Relaxed structures: UFeSe3

In UFeSe3, every Se atom was replaced by S or Te. Each began in the structure of UFeSe3, and the atoms and the lattice relaxed within its symmetry.

UFeSe3 (Cmcm), spin-polarized, relaxed in PBEsol (VASP):
{"group": "Cmcm", "cell": {"a": 3.813, "b": 10.608, "c": 9.03}, "sites": [["Fe", "4a", 0, 0, 0], ["Se", "4c", 0, 0.0821, 0.25], ["Se", "8f", 0, 0.3635, 0.0294], ["U", "4c", 0, 0.2082, 0.75]]}

UFeS3 (Cmcm), spin-polarized, relaxed in PBEsol (VASP):
{"group": "Cmcm", "cell": {"a": 3.63, "b": 10.33, "c": 8.439}, "sites": [["Fe", "4a", 0, 0, 0], ["S", "4c", 0, 0.0777, 0.25], ["S", "8f", 0, 0.3678, 0.0387], ["U", "4c", 0, 0.2257, 0.75]]}
